Relaxed structures: PtSi

Films of PtSi with (010) faces were cut to different thicknesses. Each has the bulk's composition, and bare surfaces. The in-plane lattice was held at the bulk's, and all atoms relaxed.

The (010) surface of PtSi (Pnma), 3.6 Å film, relaxed in r2SCAN (VASP):
8
Lattice="5.9453 0 0 0 5.6212 0 0 0 14.8039" pbc="T T F"
Si 2.973 1.405 6.094
Si 0 4.216 6.094
Pt 1.486 0 7.402
Pt 4.459 0 7.402
Pt 1.486 2.811 7.402
Pt 4.459 2.811 7.402
Si 0 1.405 8.709
Si 2.973 4.216 8.709

The (010) surface of PtSi (Pnma), 3.6 Å film, relaxed in PBEsol (GPAW):
8
Lattice="5.9279 0 0 0 5.5908 0 0 0 14.8039" pbc="T T F"
Si 2.964 1.398 6.071
Si 0 4.193 6.071
Pt 1.482 0 7.402
Pt 4.446 0 7.402
Pt 1.482 2.795 7.402
Pt 4.446 2.795 7.402
Si 0 1.398 8.733
Si 2.964 4.193 8.733

The (010) surface of PtSi (Pnma), 5.4 Å film, relaxed in r2SCAN (VASP):
12
Lattice="5.9453 0 0 0 5.6212 0 0 0 16.6077" pbc="T T F"
Si 2.603 1.005 6.562
Si 0.37 3.816 6.562
Pt 4.767 0.027 6.685
Pt 4.151 2.838 6.685
Pt 1.225 0.004 8.304
Si 5.467 1.727 8.304
Pt 1.748 2.815 8.304
Si 3.451 4.537 8.304
Pt 4.767 0.027 9.923
Pt 4.151 2.838 9.923
Si 2.603 1.005 10.046
Si 0.37 3.816 10.046

The (010) surface of PtSi (Pnma), 7.2 Å film, relaxed in r2SCAN (VASP):
16
Lattice="5.9453 0 0 0 5.6212 0 0 0 18.4116" pbc="T T F"
Si 2.603 1.028 6.526
Si 0.369 3.838 6.526
Pt 4.765 0.07 6.708
Pt 4.153 2.881 6.708
Pt 1.201 0.039 8.269
Si 5.462 1.781 8.31
Pt 1.772 2.85 8.269
Si 3.456 4.592 8.31
Si 2.489 1.029 10.102
Pt 4.173 2.772 10.143
Si 0.484 3.84 10.102
Pt 4.744 5.582 10.143
Pt 1.793 2.74 11.704
Pt 1.18 5.551 11.704
Si 5.576 1.783 11.886
Si 3.342 4.594 11.886
